Relaxed structures: HfNI

In a sheet of HfNI, every I atom was replaced by Cl or Br. Each began in the structure of HfNI, and the atoms and the in-plane lattice relaxed within its symmetry.

A sheet of HfNI, relaxed in PBE (VASP):
6
Lattice="-3.7048 0 0 1.8524 -3.2085 0 0 0 19.9191" pbc="T T F"
I -1.852 -1.069 6.483
Hf 0 -2.139 8.694
N 0 0 9.088
N 0 -2.139 10.831
Hf 0 0 11.225
I -1.852 -1.069 13.436

A sheet of HfNBr, relaxed in PBE (VASP):
6
Lattice="-3.6253 0 0 1.8127 -3.1396 0 0 0 19.4604" pbc="T T F"
Br -1.813 -1.047 6.45
Hf 0 -2.093 8.44
N 0 0 8.865
N 0 -2.093 10.595
Hf 0 0 11.02
Br -1.813 -1.047 13.01
